Computed properties of Zr5In3 (Cmmm)

The starting structure is a calculated one from the Alexandria database (agm003261653).

How was it computed?
We optimised the atoms and lattice with plane-wave r2SCAN in our DFT code, keeping the symmetry. For comparison we relaxed it with PBEsol (our DFT code), the machine-learned potential PET-OMAD-S and the hybrid HSE06 (our DFT code).

Computing times, on virtual CPUs of a shared AMD EPYC server
Method | k-points | One run
r2SCAN (our DFT code) | 6×6×9 | 68 s on 1 CPU
r2SCAN (VASP) | 6×6×9 | not given
PBEsol (our DFT code) | 6×6×9 | 39 s on 1 CPU
mBEEF (VASP) | 6×6×9 | not given
r2SCAN+SOC (our DFT code) | 6×6×9 | 58 s on 2 CPUs
HSE06 (our DFT code) | 6×6×9 | 42 s on 8 CPUs
HSE12 (our DFT code) | 6×6×9 | 41 s on 8 CPUs
PET-OMAD-S | n/a | under 1 s on 1 CPU
One run is the wall time to compute the 8-atom cell from scratch, at fixed geometry with those k-points, plus any analysis of its bands, orbitals and charges, which differs between methods.

HSE06 tends to make a metal's bands too wide and its moments too large, so a GGA is often nearer to measurement. The density of states is a broadened average over interpolated bands, and can be 20% or more from the value at the Fermi level itself. The k-mesh alone can make changes of about 3% in the density of states, so its trend here is hardly resolved.

Where are the atoms?
data_Zr5In3
_symmetry_space_group_name_H-M 'Cmmm'
_symmetry_Int_Tables_number 65
_cell_length_a 8.917
_cell_length_b 8.923
_cell_length_c 4.478
_cell_angle_alpha 90
_cell_angle_beta 90
_cell_angle_gamma 90
loop_
_atom_site_label
_atom_site_fract_x
_atom_site_fract_y
_atom_site_fract_z
Zr1 0 0 0
Zr2 0.25 0.25 0
Zr3 0.241 0 0.5
In1 0 0.5 0
In2 0 0.2496 0.5

What does the calculation predict?
Property | Method and value
Formation energy (eV/atom) | r2SCAN gives −0.326, PBEsol gives −0.302, PET-OMAD-S gives −0.312, HSE06 gives −0.293
Bulk modulus (GPa) | PBEsol gives 101, PET-OMAD-S gives 95, HSE06 gives 97
Density of states within 0.4 eV of E_F (states/eV per atom) | r2SCAN gives 0.90, PBEsol gives 0.94, HSE06 gives 0.68
Shear modulus (GPa) | PBEsol gives 39, PET-OMAD-S gives 43, HSE06 gives 44

What is known of its stability?
At 0 K, PBEsol finds no imaginary vibration at the zone centre.